Triclinic In12P6As3Bi2Sb from first principles

In12P6As3Bi2Sb was modelled from In4P2AsSb (Cm; itself made from In2PAs by substitution) by replacing 66.7% of the Sb by Bi in an ordered pattern.

The geometry is from PBEsol (VASP, 450 eV cutoff). Single-point runs followed with the hybrid HSE06 (VASP).

Computing times, on virtual CPUs of a shared server
Method | k-points | One run
PBEsol (VASP) | 3×3×2 | 4.7 min on 4 CPUs
r2SCAN (VASP) | 3×3×2 | 7.2 min on 6 CPUs
HSE06 (VASP) | 2×2×1 | 4.6 min on 12 CPUs
One run is the wall time to compute the 24-atom cell from scratch, at fixed geometry with those k-points, plus any analysis of its bands, orbitals and charges, which differs between methods.

The HSE06 k-mesh misses a band edge, which was reached by a step of 0.18 eV along the PBEsol bands. Spin-orbit coupling is left out of the properties listed below, though the crystal holds Bi. The formation energy's elemental references include orthorhombic P.

Property | Method and value
Band gap (eV) | HSE06 gives 0.04
Formation energy (eV/atom) | PBEsol gives −0.099
Volume per atom (Å³) | PBEsol gives 28.70

At 0 K, the machine-learned potential PET-OMat-S finds no imaginary vibration in a supercell of 48 atoms.

The crystal is triclinic (P1). Its primitive cell in POSCAR format:
In12P6As3Bi2Sb
1.0
1.3014 -4.3174 -7.4021
-5.905 2.1542 -7.4058
7.1938 6.4576 0.0149
P As In Bi Sb
6 3 12 2 1
Direct
0.7335 0.9614 0.8344
0.0657 0.6286 0.5023
0.3978 0.297 0.1661
0.8947 0.2872 0.1669
0.2273 0.9541 0.8344
0.5633 0.6182 0.503
0.1435 0.7903 0.1652
0.4778 0.458 0.8323
0.812 0.1267 0.4995
0.1533 0.3522 0.3178
0.4863 0.0191 0.9845
0.8232 0.6812 0.6554
0.601 0.1641 0.6776
0.9337 0.8325 0.3472
0.262 0.4979 0.0077
0.3338 0.6673 0.6671
0.6666 0.3344 0.3322
0.0009 0.0008 0.0009
0.7481 0.4812 0.0016
0.0788 0.1521 0.6729
0.413 0.8103 0.337
0.3119 0.1273 0.4965
0.6444 0.7965 0.1654
0.9774 0.4615 0.8319